Relaxed structures: Au4InSn

In Au4InSn, every Sn atom was replaced by Ge, Sb or Bi. Each began in the structure of Au4InSn, and the atoms and the lattice relaxed within its symmetry.

Au4InSn (R3), unstable to distortion according to a learned potential, relaxed in r2SCAN (VASP):
{"group": "R3", "cell": {"a": 5.615, "c": 13.223}, "sites": [["Au", "3a", 0, 0, 0.6665], ["Au", "9b", 0.002, 0.5995, 0.166], ["In", "3a", 0, 0, 0.3047], ["Sn", "3a", 0, 0, 0.0309]]}

Au4InGe (R3), unstable to distortion according to a learned potential, relaxed in PBEsol (VASP):
{"group": "R3", "cell": {"a": 5.363, "c": 13.35}, "sites": [["Au", "3a", 0, 0, 0.3355], ["Au", "9b", 0.0001, 0.6161, 0.8355], ["Ge", "3a", 0, 0, 0.9698], ["In", "3a", 0, 0, 0.6883]]}

Au4InSb (R3), unstable to distortion according to a learned potential, relaxed in r2SCAN (VASP):
{"group": "R3", "cell": {"a": 5.629, "c": 13.395}, "sites": [["Au", "3a", 0, 0, 0.6638], ["Au", "9b", 0.0005, 0.5905, 0.1644], ["In", "3a", 0, 0, 0.3021], ["Sb", "3a", 0, 0, 0.0408]]}

Au4InBi (R3), unstable to distortion according to a learned potential, relaxed in r2SCAN (VASP):
{"group": "R3", "cell": {"a": 5.631, "c": 13.65}, "sites": [["Au", "3a", 0, 0, 0.6664], ["Au", "9b", 0.0008, 0.5698, 0.1667], ["Bi", "3a", 0, 0, 0.0385], ["In", "3a", 0, 0, 0.295]]}

Au4InBi (R3), held on the lattice of Au4InSn, relaxed in r2SCAN (VASP):
{"group": "R3", "cell": {"a": 5.615, "c": 13.223}, "sites": [["Au", "3a", 0, 0, 0.6663], ["Au", "9b", 0.0012, 0.5739, 0.1663], ["Bi", "3a", 0, 0, 0.0358], ["In", "3a", 0, 0, 0.2989]]}
